Computed properties of CuAlSbCl (I212121)

CuAlSbCl was derived from CuAlPCl (I212121; itself made from CuGaSe2 by substitution) by replacing P by Sb.

We optimised the atoms and lattice with plane-wave PBE in Quantum ESPRESSO, keeping the symmetry. We then ran the hybrid HSE06+D3(BJ) (VASP) and LAK (VASP) on the result. For comparison we relaxed it with the machine-learned potential PET-OMAD-S.

Computing times, on virtual CPUs of a shared server
Method | k-points | One run
PBE (Quantum ESPRESSO) | 6×6×6 | 2.7 min on 8 CPUs
LAK (VASP) | 6×6×6 | not given
HSE06+D3(BJ) (VASP) | 3×3×3 | not given
PET-OMAD-S | n/a | under 1 s on 1 CPU
One run is the wall time to compute the 8-atom cell from scratch, at fixed geometry with those k-points, plus any analysis of its bands, orbitals and charges, which differs between methods.

The HSE06+D3(BJ) k-mesh misses a band edge, which was reached by a step of 0.42 eV along the PBE bands.

Property | Method and value
Band gap (eV) | PBE gives 1.15, HSE06+D3(BJ) gives 2.12, LAK gives 1.62
Formation energy (eV/atom) | PBE gives −0.231, PET-OMAD-S gives −0.171
Volume per atom (Å³) | PBE gives 29.13, PET-OMAD-S gives 25.97
Harmonic-mean electron mass (m_e) | PBE gives 0.204
Harmonic-mean hole mass (m_e) | PBE gives 0.44

In PBE the gap is indirect; the valence edge is mainly Sb p and Cu d.

At 0 K, PET-OMAD-S finds a vibration that is very soft or unstable.

The crystal is orthorhombic (I212121). Its primitive cell in POSCAR format:
CuAlSbCl
1.0
-2.9726 3.5041 5.5929
2.9726 -3.5041 5.5929
2.9726 3.5041 -5.5929
Al Sb Cl Cu
2 2 2 2
Direct
0.381 0.131 0.25
0.119 0.369 0.75
0.75 0.4906 0.7406
0.25 0.0094 0.7594
0.0967 0.25 0.3467
0.4033 0.75 0.1533
0.9252 0.6752 0.25
0.5748 0.8248 0.75

Al has 2 Cl at 2.35 and 2 Sb at 2.62 Å.